Orthorhombic Nb4VRu3 from first principles

This crystal was modelled from V5Ru3 (Cmmm) by replacing 80% of the V by Nb in an ordered pattern.

r2SCAN: meta-GGA DFT (VASP), gave the structure
PBEsol: plane-wave DFT (VASP), relaxed for itself
PET-OMat-S: machine-learned potential, relaxed for itself

Computing times, on virtual CPUs of a shared Intel Xeon server
Method | k-points | One run
r2SCAN (VASP) | 8×8×9 | not given
r2SCAN (GPAW) | 8×8×9 | 4.3 min on 8 CPUs
PBEsol (VASP) | 8×8×9 | not given
MS-PBEl (VASP) | 8×8×9 | not given
PET-OMat-S | n/a | 1 s on 1 CPU
One run is the wall time to compute the 8-atom cell from scratch, at fixed geometry with those k-points, plus any analysis of its bands, orbitals and charges, which differs between methods.

The density of states is a broadened average over interpolated bands, and can be 20% or more from the value at the Fermi level itself.

The crystal is orthorhombic (Cmmm). Its primitive cell in JSON:
{"lattice_angstrom": [[3.155, -4.4617, 0.0], [3.155, 4.4617, 0.0], [0.0, 0.0, 4.4562]], "species": ["V", "Nb", "Nb", "Nb", "Nb", "Ru", "Ru", "Ru"], "fractional": [[0.0, 0.0, 0.0], [0.0, 0.5, 0.0], [0.5, 0.0, 0.0], [0.2442, 0.2442, 0.5], [0.7558, 0.7558, 0.5], [0.5, 0.5, 0.0], [0.7479, 0.2521, 0.5], [0.2521, 0.7479, 0.5]]}

At 0 K, PET-OMat-S finds no imaginary vibration in a supercell of 64 atoms. Its r2SCAN energy of mixing from V5Ru3 and Nb5Ru3 in the Cmmm structure is +10 meV/atom.

Property | Method and value
Formation energy (eV/atom) | r2SCAN gives −0.295, PBEsol gives −0.232, PET-OMat-S gives −0.215
Volume per atom (Å³) | r2SCAN gives 15.68, PBEsol gives 15.33, PET-OMat-S gives 15.99
Bulk modulus (GPa) | PET-OMat-S gives 219
Density of states within 0.4 eV of E_F (states/eV per atom) | r2SCAN gives 0.78, PBEsol gives 0.86

It has no band gap in r2SCAN, and the states at the Fermi level are mainly Nb d and Ru d.